Relaxed structures: Cu2TlAlSe4

In Cu2TlAlSe4, one Cu atom in 8 was replaced by Mn, Ni or Cd. All runs used one cell of 32 atoms, in which the atoms and the lattice relaxed.

Cu2TlAlSe4 (I-42m), relaxed in SOGGA11 (VASP):
{"group": "I-42m", "cell": {"a": 5.842, "c": 11.139}, "sites": [["Al", "2b", 0, 0, 0.5], ["Cu", "4d", 0, 0.5, 0.25], ["Se", "8i", 0.2256, 0.2256, 0.6368], ["Tl", "2a", 0, 0, 0]]}

Mn substituting for Cu in Cu2TlAlSe4 (I-42m), 1 in 8, spin-polarized, relaxed in r2SCAN (VASP):
{"group": "I-4", "cell": {"a": 8.272, "c": 22.501}, "sites": [["Al", "8g", 0.2473, 0.2493, 0.6254], ["Cu", "2b", 0, 0, 0.5], ["Cu", "2c", 0, 0.5, 0.25], ["Cu", "2d", 0, 0.5, 0.75], ["Cu", "4e", 0, 0, 0.2497], ["Cu", "4f", 0, 0.5, 0.5031], ["Mn", "2a", 0, 0, 0], ["Se", "8g", 0.0235, 0.259, 0.0593], ["Se", "8g", 0.0263, 0.2487, 0.5564], ["Se", "8g", 0.0289, 0.7503, 0.3053], ["Se", "8g", 0.0293, 0.7499, 0.8058], ["Tl", "8g", 0.2417, 0.7505, 0.6289]]}

Mn substituting for Cu in Cu2TlAlSe4 (I-42m), 1 in 8, spin-polarized, relaxed in PBEsol (VASP):
{"group": "I-4", "cell": {"a": 8.214, "c": 22.349}, "sites": [["Al", "8g", 0.2469, 0.2501, 0.6251], ["Cu", "2b", 0, 0, 0.5], ["Cu", "2c", 0, 0.5, 0.25], ["Cu", "2d", 0, 0.5, 0.75], ["Cu", "4e", 0, 0, 0.2501], ["Cu", "4f", 0, 0.5, 0.5027], ["Mn", "2a", 0, 0, 0], ["Se", "8g", 0.0222, 0.2572, 0.0576], ["Se", "8g", 0.0233, 0.2488, 0.5555], ["Se", "8g", 0.0276, 0.7502, 0.8048], ["Se", "8g", 0.0279, 0.7499, 0.3047], ["Tl", "8g", 0.2439, 0.7503, 0.6286]]}

Ni substituting for Cu in Cu2TlAlSe4 (I-42m), 1 in 8, spin-polarized, relaxed in r2SCAN (VASP):
{"group": "I-4", "cell": {"a": 8.234, "c": 22.3}, "sites": [["Al", "8g", 0.2484, 0.7496, 0.8755], ["Cu", "2b", 0, 0, 0.5], ["Cu", "2c", 0, 0.5, 0.25], ["Cu", "2d", 0, 0.5, 0.75], ["Cu", "4e", 0, 0, 0.2514], ["Cu", "4f", 0, 0.5, 0.5009], ["Ni", "2a", 0, 0, 0], ["Se", "8g", 0.0249, 0.2495, 0.5563], ["Se", "8g", 0.025, 0.2488, 0.0546], ["Se", "8g", 0.0256, 0.7511, 0.8061], ["Se", "8g", 0.0261, 0.7483, 0.3072], ["Tl", "8g", 0.2494, 0.2506, 0.8747]]}

Ni substituting for Cu in Cu2TlAlSe4 (I-42m), 1 in 8, spin-polarized, relaxed in PBEsol (VASP):
{"group": "I-4", "cell": {"a": 8.151, "c": 22.301}, "sites": [["Al", "8g", 0.2476, 0.7499, 0.8757], ["Cu", "2b", 0, 0, 0.5], ["Cu", "2c", 0, 0.5, 0.25], ["Cu", "2d", 0, 0.5, 0.75], ["Cu", "4e", 0, 0, 0.2509], ["Cu", "4f", 0, 0.5, 0.0005], ["Ni", "2a", 0, 0, 0], ["Se", "8g", 0.0223, 0.2502, 0.5554], ["Se", "8g", 0.0225, 0.2452, 0.0536], ["Se", "8g", 0.0227, 0.7508, 0.8055], ["Se", "8g", 0.0255, 0.7489, 0.3062], ["Tl", "8g", 0.2491, 0.2509, 0.3749]]}

Ni substituting for Cu in Cu2TlAlSe4 (I-42m), 1 in 8, spin-polarized, relaxed in SOGGA11 (VASP):
{"group": "I-4", "cell": {"a": 8.305, "c": 22.008}, "sites": [["Al", "8g", 0.2466, 0.7495, 0.8761], ["Cu", "2b", 0, 0, 0.5], ["Cu", "2c", 0, 0.5, 0.25], ["Cu", "2d", 0, 0.5, 0.75], ["Cu", "4e", 0, 0, 0.2516], ["Cu", "4f", 0, 0.5, 0.0005], ["Ni", "2a", 0, 0, 0], ["Se", "8g", 0.0239, 0.2503, 0.556], ["Se", "8g", 0.0247, 0.2465, 0.0545], ["Se", "8g", 0.0253, 0.7512, 0.8059], ["Se", "8g", 0.029, 0.7486, 0.307], ["Tl", "8g", 0.249, 0.2508, 0.3743]]}

Cd substituting for Cu in Cu2TlAlSe4 (I-42m), 1 in 8, relaxed in r2SCAN (VASP):
{"group": "I-4", "cell": {"a": 8.295, "c": 22.581}, "sites": [["Al", "8g", 0.2463, 0.2476, 0.6264], ["Cd", "2a", 0, 0, 0], ["Cu", "2b", 0, 0, 0.5], ["Cu", "2c", 0, 0.5, 0.25], ["Cu", "2d", 0, 0.5, 0.75], ["Cu", "4e", 0, 0, 0.2484], ["Cu", "4f", 0, 0.5, 0.5044], ["Se", "8g", 0.0232, 0.2689, 0.0621], ["Se", "8g", 0.0279, 0.2481, 0.5566], ["Se", "8g", 0.0284, 0.7517, 0.3042], ["Se", "8g", 0.0292, 0.7491, 0.806], ["Tl", "8g", 0.2394, 0.7515, 0.6294]]}

Cd substituting for Cu in Cu2TlAlSe4 (I-42m), 1 in 8, relaxed in PBEsol (VASP):
{"group": "I-4", "cell": {"a": 8.244, "c": 22.441}, "sites": [["Al", "8g", 0.2458, 0.2477, 0.6263], ["Cd", "2a", 0, 0, 0], ["Cu", "2b", 0, 0, 0.5], ["Cu", "2c", 0, 0.5, 0.25], ["Cu", "2d", 0, 0.5, 0.75], ["Cu", "4e", 0, 0, 0.2484], ["Cu", "4f", 0, 0.5, 0.5044], ["Se", "8g", 0.0209, 0.2697, 0.0616], ["Se", "8g", 0.0253, 0.248, 0.5558], ["Se", "8g", 0.0271, 0.7516, 0.3033], ["Se", "8g", 0.0279, 0.7491, 0.805], ["Tl", "8g", 0.2396, 0.7513, 0.6297]]}

Cd substituting for Cu in Cu2TlAlSe4 (I-42m), 1 in 8, relaxed in SOGGA11 (VASP):
{"group": "I-4", "cell": {"a": 8.44, "c": 22.546}, "sites": [["Al", "8g", 0.2464, 0.2468, 0.6235], ["Cd", "2a", 0, 0, 0], ["Cu", "2b", 0, 0, 0.5], ["Cu", "2c", 0, 0.5, 0.25], ["Cu", "2d", 0, 0.5, 0.75], ["Cu", "4e", 0, 0, 0.2483], ["Cu", "4f", 0, 0.5, 0.5017], ["Se", "8g", 0.0151, 0.2681, 0.0652], ["Se", "8g", 0.0209, 0.2493, 0.5576], ["Se", "8g", 0.0412, 0.752, 0.3018], ["Se", "8g", 0.0422, 0.7487, 0.804], ["Tl", "8g", 0.2323, 0.7511, 0.6418]]}
